Relaxed structures: AlAs

In AlAs, every Al atom was replaced by Ga or In. Each began in the structure of AlAs, and the atoms and the lattice relaxed within its symmetry.

GaAs (P63mc), held on the lattice of AlAs, relaxed in PBEsol (Quantum ESPRESSO):
{"group": "P6_3mc", "cell": {"a": 4.007, "c": 6.587}, "sites": [["As", "2b", "1/3", "2/3", 0.3752], ["Ga", "2b", "1/3", "2/3", 0.0008]]}
